Triclinic In4Se3S from first principles

In4Se3S was derived from InSe (C2/m) by replacing 25% of the Se by S in an ordered pattern.

Method
r2SCAN+D3(BJ): meta-GGA DFT (VASP), gave the structure
HSE06+D3: hybrid DFT (VASP), relaxed for itself
rev-vdW-DF2: plane-wave DFT (VASP), relaxed for itself

Computing times, on virtual CPUs of a shared Intel Xeon server
Method | k-points | One run
r2SCAN+D3(BJ) (VASP) | 5×4×5 | 3.2 min on 2 CPUs
rev-vdW-DF2 (VASP) | 5×4×5 | 3 min on 2 CPUs
r2SCAN+D4 (VASP) | 5×4×5 | 12 min on 1 CPU
HSE06+D3 (VASP) | 3×3×3 | 8.4 min on 8 CPUs
DD-RSH-CAM (VASP) | 3×2×3 | 3.2 min on 6 CPUs
One run is the wall time to compute the 8-atom cell from scratch, at fixed geometry with those k-points, plus any analysis of its bands, orbitals and charges, which differs between methods. One run of DD-RSH-CAM (VASP) leaves out the run for its permittivity. Semilocal runs correct the energies, forces and stresses of HSE06+D3 (VASP) for a coarse k-mesh, and a single run's time leaves them out.

The formation energy's elemental references include the S8 molecule. HSE06+D3 (VASP): In tests on layered crystals, this functional mostly had a layer's own lattice within 1%, but put the layers 2 to 3% too far apart. The HSE06+D3 k-mesh is coarse, which can put its gap about 0.05 eV off.

Structure
data_In4Se3S
_symmetry_space_group_name_H-M 'P1'
_symmetry_Int_Tables_number 1
_cell_length_a 6.177
_cell_length_b 6.211
_cell_length_c 6.222
_cell_angle_alpha 81.63
_cell_angle_beta 62.38
_cell_angle_gamma 88.01
loop_
_atom_site_label
_atom_site_fract_x
_atom_site_fract_y
_atom_site_fract_z
S1 0.3221 0.2436 0.5812
Se1 0.3139 0.7564 0.0998
Se2 0.683 0.7434 0.4056
Se3 0.6858 0.2473 0.9018
In1 0.7696 0.1764 0.2922
In2 0.7746 0.6782 0.7899
In3 0.226 0.8325 0.7112
In4 0.225 0.3223 0.2184

Properties
Band gap (eV): r2SCAN+D3(BJ) gives 1.41, HSE06+D3 gives 2.10, rev-vdW-DF2 gives 0.66
Formation energy (eV/atom): r2SCAN+D3(BJ) gives −0.667, rev-vdW-DF2 gives −0.507
Volume per atom (Å³): r2SCAN+D3(BJ) gives 26.14, HSE06+D3 gives 27.60, rev-vdW-DF2 gives 26.01
Harmonic-mean electron mass (m_e): r2SCAN+D3(BJ) gives 0.269, rev-vdW-DF2 gives 0.230

In r2SCAN+D3(BJ) the gap is indirect; the conduction edge is mainly In s and Se p.

Stability
At 0 K, the machine-learned potential SevenNet-0+D3(BJ) finds no imaginary vibration in a supercell of 64 atoms. Its r2SCAN+D3(BJ) energy of mixing from InSe and InS in the C2/m structure is +3 meV/atom.